Relaxed structures: Ti2NbCo2Al3

A uniaxial stress strained Ti2NbCo2Al3 along [100]. Positive strain is tensile. Indices refer to the conventional cell of the ordered crystal (Pmm2). On the tetragonal axes of the simpler crystal in which Al and Ti aren't told apart, [100] is of the type <100>. The atoms and the rest of the lattice relaxed, so that the only stress is the imposed one.

Ti2NbCo2Al3 (Pmm2), -1.2% uniaxial strain along [100], spin-polarized, relaxed in PBE (VASP):
{"group": "Pmm2", "cell": {"a": 3.981, "b": 4.044, "c": 7.256}, "sites": [["Al", "1a", 0, 0, 0.9955], ["Al", "1b", 0, 0.5, 0.2923], ["Al", "1b", 0, 0.5, 0.7116], ["Co", "1a", 0, 0, 0.4995], ["Co", "1d", 0.5, 0.5, 0.5131], ["Nb", "1c", 0.5, 0, 0.2707], ["Ti", "1c", 0.5, 0, 0.72], ["Ti", "1d", 0.5, 0.5, 0.9973]]}

Ti2NbCo2Al3 (Pmm2), -2.4% uniaxial strain along [100], spin-polarized, relaxed in PBE (VASP):
{"group": "Pmm2", "cell": {"a": 3.932, "b": 4.045, "c": 7.324}, "sites": [["Al", "1a", 0, 0, 0.9954], ["Al", "1b", 0, 0.5, 0.2925], ["Al", "1b", 0, 0.5, 0.712], ["Co", "1a", 0, 0, 0.4993], ["Co", "1d", 0.5, 0.5, 0.5137], ["Nb", "1c", 0.5, 0, 0.2702], ["Ti", "1c", 0.5, 0, 0.7198], ["Ti", "1d", 0.5, 0.5, 0.9971]]}

Ti2NbCo2Al3 (Pmm2), -3.6% uniaxial strain along [100], spin-polarized, relaxed in PBE (VASP):
{"group": "Pmm2", "cell": {"a": 3.884, "b": 4.047, "c": 7.394}, "sites": [["Al", "1a", 0, 0, 0.9953], ["Al", "1b", 0, 0.5, 0.2927], ["Al", "1b", 0, 0.5, 0.7124], ["Co", "1a", 0, 0, 0.4993], ["Co", "1d", 0.5, 0.5, 0.5141], ["Nb", "1c", 0.5, 0, 0.2695], ["Ti", "1c", 0.5, 0, 0.7196], ["Ti", "1d", 0.5, 0.5, 0.9971]]}

Ti2NbCo2Al3 (Pmm2), -3.6% uniaxial strain along [100], other dimensions held, spin-polarized, relaxed in PBE (VASP):
{"group": "Pmm2", "cell": {"a": 3.884, "b": 4.042, "c": 7.195}, "sites": [["Al", "1a", 0, 0, 0.9947], ["Al", "1b", 0, 0.5, 0.2914], ["Al", "1b", 0, 0.5, 0.7131], ["Co", "1a", 0, 0, 0.5004], ["Co", "1d", 0.5, 0.5, 0.5127], ["Nb", "1c", 0.5, 0, 0.2689], ["Ti", "1c", 0.5, 0, 0.7218], ["Ti", "1d", 0.5, 0.5, 0.9971]]}
